GdCo4B4 (P42/nmc)

The starting structure is Materials Project mp-1181496.

VASP relaxed the atoms and the lattice in PBE+U, with PBE PAW potentials (B, Co, Gd), a 520 eV cutoff, Gaussian smearing of 0.1 eV, U = 6 eV on Gd f and 5×5×4 k-points along the computed cell's own vectors. The spins are collinear and spin–orbit coupling is left out, so no moment has an orbital part. An atom's moment is the part within a sphere round it, so the atoms' moments needn't add up to the cell's. In a test, a search of spin orders like the one below ended with antiparallel spins for three in four known antiferromagnets, and with parallel ones for seven in eight ferromagnets.

Computing times, on virtual CPUs of a shared Intel Xeon server
Method | k-points | Work | Runs | Total CPU time
PBE+U (VASP) | 5×5×4 | 1 cell of 18 atoms, relaxed | 4 | 2.2 h
A total includes any relaxation, mostly from another method's geometry, and further runs for band edges, spin states, other properties or references, whose cells and meshes can differ.

The PBE+U formation energy is against the pure elements, each relaxed by the same method, and has no fitted corrections. In a test on known compounds, such values lay typically 0.05 eV per atom from measured enthalpies, and over 0.18 in one case of ten. It doesn't show whether the crystal is stable against other compounds.

The crystal is tetragonal, P42/nmc (No. 137, origin choice 1), with a = 5.022 Å, c = 7.012 Å. These and the sites are of the conventional cell, and the computed one has 18 atoms.

Element | Site | Position | Spin moment in PBE+U (μB)
B | 8g | 0.3253, 0, 0.3398 | 0.00
Co | 8g | 0, 0.2457, 0.3649 | 0.02
Gd | 2a | 0, 0, 0 | 6.87

Net spin moment of the 18-atom cell: PBE+U gives 14.38 μB
Formation energy: PBE+U gives −0.465 eV/atom
Volume: PBE+U gives 9.82 Å³ per atom

In PBE+U the state given has parallel spins, and no gap or one of under 0.1 eV. Its spins started with sizes of 2.5 μB on Co and 7 μB on Gd. The crystal was first relaxed from a start with the spin of Gd opposed to those of the 3d metals, and two other patterns of signs were then tried at that geometry. The first state is the one given. The nearest other had antiparallel spins that cancel, and lay within 1 meV per atom of Gd of it, above or below. So small a difference leaves the true order open. The relaxation kept the symmetry of the atoms and their starting spins. Any distortions of under 0.02 Å were then averaged out.